Ti2PtS4Se2 (P3m1)

This crystal was modelled from Hf2PtS4Se2 (P3m1; itself made from HfS2 by substitution) by replacing Hf by Ti.

How was it computed?
We optimised the atoms and lattice with plane-wave r2SCAN+D3(BJ) in our DFT code, keeping the symmetry. We then ran LDA (Quantum ESPRESSO) on the result. For comparison we relaxed it with rVV10 (our DFT code) and the hybrid HSE06+D3(BJ) (our DFT code).

Computing times, on virtual CPUs of a shared AMD EPYC server
Method | k-points | One run
r2SCAN+D3(BJ) (our DFT code) | 9×9×2 | 50 s on 1 CPU
rVV10 (our DFT code) | 9×9×2 | 33 s on 1 CPU
LDA (Quantum ESPRESSO) | 9×9×2 | not given
rSCAN (GPAW) | 9×9×2 | not given
HSE06+D3(BJ) (our DFT code) | 9×9×2 | 61 s on 4 CPUs
One run is the wall time to compute the 9-atom cell from scratch, at fixed geometry with those k-points, plus any analysis of its bands, orbitals and charges, which differs between methods.

The formation energy's elemental references include the S8 molecule. HSE06+D3(BJ) (our DFT code): In tests on layered crystals, this functional made a layer's own lattice about 1% too small, and put the layers about 3% too close. HSE06+D3(BJ) tends to make a metal's bands too wide and its moments too large, so a GGA is often nearer to measurement. The density of states is a broadened average over interpolated bands, and can be 20% or more from the value at the Fermi level itself.

What does the calculation predict?
Property | r2SCAN+D3(BJ) | rVV10 | HSE06+D3(BJ) | LDA
Formation energy (eV/atom) | −1.154 | −1.017 | −1.148 | n/a
Volume per atom (Å³) | 20.13 | 20.73 | 18.88 | n/a
Bulk modulus (GPa) | n/a | 42 | 52 | n/a
Density of states at E_F (states/eV per atom) | 0.14 | 0.25 | n/a | 0.23
Shear modulus (GPa) | n/a | 25 | 36 | n/a
Highest phonon at Γ (cm⁻¹) | 373 | 339 | 402 | n/a

It has no band gap in r2SCAN+D3(BJ), and the states at the Fermi level are mainly Ti d.

What is known of its stability?
At 0 K, r2SCAN+D3(BJ) finds no imaginary vibration at the zone centre.

Where are the atoms?
The crystal is trigonal, P3m1 (No. 156), with a = 3.503 Å, c = 17.047 Å. Its sites are S 1c (2/3, 1/3, 0.2454), 1b (1/3, 2/3, 0.0798), 1c (2/3, 1/3, 0.5895), 1b (1/3, 2/3, 0.7499); Se 1b (1/3, 2/3, 0.4152), 1c (2/3, 1/3, 0.9228); Ti 1a (0, 0, 0.3225), 1a (0, 0, 0.6694); Pt 1a (0, 0, 0.0054).